Relaxed structures: AuInTe2

In AuInTe2, every In atom was replaced by Sc, Ga or Y. Each began in the structure of AuInTe2, and the atoms and the lattice relaxed within its symmetry.

AuGaTe2 (R3m), held on the lattice of AuInTe2, relaxed in PBE (VASP):
{"group": "R3m", "cell": {"a": 4.627, "c": 22.503}, "sites": [["Au", "3a", 0, 0, 0.0233], ["Ga", "3a", 0, 0, 0.4894], ["Te", "3a", 0, 0, 0.3698], ["Te", "3a", 0, 0, 0.8675]]}
